Relaxed structures: SrPbTi2O6

Shear strain was applied to SrPbTi2O6 between [001] and [100]. The strain is the decrease of the right angle between them, in hundredths of a radian. Only the atoms relaxed in the strained cells.

SrPbTi2O6 (Pmm2), +1.5% shear strain between [001] and [100], relaxed in r2SCAN:
{"group": "Pm", "cell": {"a": 3.896, "b": 7.808, "c": 4.066, "beta": 90.86}, "sites": [["O", "1a", 0.5043, 0, 0.5178], ["O", "1b", 0.5049, 0.5, 0.4999], ["O", "2c", 0.0027, 0.2469, 0.5082], ["O", "2c", 0.5029, 0.2397, 0.0118], ["Pb", "1b", 0.9901, 0.5, 0.1179], ["Sr", "1a", 0.9972, 0, 0.0649], ["Ti", "2c", 0.4961, 0.2468, 0.57]]}

SrPbTi2O6 (Pmm2), +1.5% shear strain between [001] and [100], relaxed in PBEsol:
{"group": "Pm", "cell": {"a": 3.886, "b": 7.787, "c": 4.005, "beta": 90.86}, "sites": [["O", "1a", 0.5053, 0, 0.5197], ["O", "1b", 0.5062, 0.5, 0.504], ["O", "2c", 0.0031, 0.246, 0.5111], ["O", "2c", 0.5037, 0.2408, 0.018], ["Pb", "1b", 0.9884, 0.5, 0.1056], ["Sr", "1a", 0.9962, 0, 0.0619], ["Ti", "2c", 0.4951, 0.2471, 0.5655]]}

SrPbTi2O6 (Pmm2), +3% shear strain between [001] and [100], relaxed in r2SCAN:
{"group": "Pm", "cell": {"a": 3.896, "b": 7.808, "c": 4.066, "beta": 91.72}, "sites": [["O", "1a", 0.508, 0, 0.5179], ["O", "1b", 0.509, 0.5, 0.5006], ["O", "2c", 0.0049, 0.2467, 0.5082], ["O", "2c", 0.5055, 0.2398, 0.012], ["Pb", "1b", 0.981, 0.5, 0.117], ["Sr", "1a", 0.9949, 0, 0.0648], ["Ti", "2c", 0.4931, 0.2468, 0.5698]]}

SrPbTi2O6 (Pmm2), +3% shear strain between [001] and [100], relaxed in PBEsol:
{"group": "Pm", "cell": {"a": 3.887, "b": 7.787, "c": 4.005, "beta": 91.72}, "sites": [["O", "1a", 0.509, 0, 0.5199], ["O", "1b", 0.5105, 0.5, 0.5049], ["O", "2c", 0.0052, 0.2458, 0.5111], ["O", "2c", 0.5065, 0.241, 0.0182], ["Pb", "1b", 0.9793, 0.5, 0.1046], ["Sr", "1a", 0.9933, 0, 0.0619], ["Ti", "2c", 0.4923, 0.2471, 0.5653]]}

SrPbTi2O6 (Pmm2), +4.5% shear strain between [001] and [100], relaxed in r2SCAN:
{"group": "Pm", "cell": {"a": 3.897, "b": 7.808, "c": 4.067, "beta": 92.58}, "sites": [["O", "1a", 0.5109, 0, 0.5181], ["O", "1b", 0.5124, 0.5, 0.5014], ["O", "2c", 0.0064, 0.2465, 0.5081], ["O", "2c", 0.5077, 0.24, 0.0123], ["Pb", "1b", 0.9731, 0.5, 0.1162], ["Sr", "1a", 0.993, 0, 0.0648], ["Ti", "2c", 0.491, 0.2467, 0.5697]]}

SrPbTi2O6 (Pmm2), +4.5% shear strain between [001] and [100], relaxed in PBEsol:
{"group": "Pm", "cell": {"a": 3.887, "b": 7.787, "c": 4.006, "beta": 92.58}, "sites": [["O", "1a", 0.5119, 0, 0.5198], ["O", "1b", 0.5144, 0.5, 0.5057], ["O", "2c", 0.0066, 0.2455, 0.5111], ["O", "2c", 0.5087, 0.2412, 0.0184], ["Pb", "1b", 0.9711, 0.5, 0.1038], ["Sr", "1a", 0.9913, 0, 0.062], ["Ti", "2c", 0.4902, 0.2471, 0.565]]}
